Computed properties of Al7As6Sb (I-4m2)

This crystal was built from Ga7As6Sb (I-4m2; itself made from GaAs by substitution) by replacing Ga by Al.

Structure relaxed by PBEsol in the program VASP. Also run on that structure: r2SCAN (VASP). Relaxed separately: the machine-learned potential PET-OMAD-S.

Computing times, on virtual CPUs of a shared server
Method | k-points | One run
PBEsol (VASP) | 6×6×6 | 3.1 min on 2 CPUs
r2SCAN (VASP) | 6×6×6 | 18 min on 2 CPUs
PET-OMAD-S | n/a | under 1 s on 1 CPU
One run is the wall time to compute the 14-atom cell from scratch, at fixed geometry with those k-points, plus any analysis of its bands, orbitals and charges, which differs between methods.

Property | Method and value
Band gap (eV) | PBEsol gives 1.02, r2SCAN gives 1.43
Formation energy (eV/atom) | PBEsol gives −0.372, PET-OMAD-S gives −0.375
Volume per atom (Å³) | PBEsol gives 23.78, PET-OMAD-S gives 23.71
Bulk modulus (GPa) | PET-OMAD-S gives 64
Harmonic-mean electron mass (m_e) | PBEsol gives 0.339, r2SCAN gives 0.347

In PBEsol the gap is nearly direct; the valence edge is mainly Sb p and As p; the conduction edge is mainly Al p and As s.

At 0 K, PET-OMAD-S finds no imaginary vibration in a supercell of 56 atoms.

{"space_group": "I-4m2 (No. 119)", "abc_angstrom": [4.071, 4.071, 40.17], "angles": [90, 90, 90], "sites": [["Al", "4e", 0, 0, 0.1394], ["Al", "4e", 0, 0, 0.2908], ["Al", "4e", 0, 0, 0.4303], ["Al", "2a", 0, 0, 0], ["As", "4f", 0.5, 0, 0.1743], ["As", "4f", 0, 0.5, 0.1046], ["As", "4f", 0.5, 0, 0.0348], ["Sb", "2c", 0, 0.5, 0.25]]}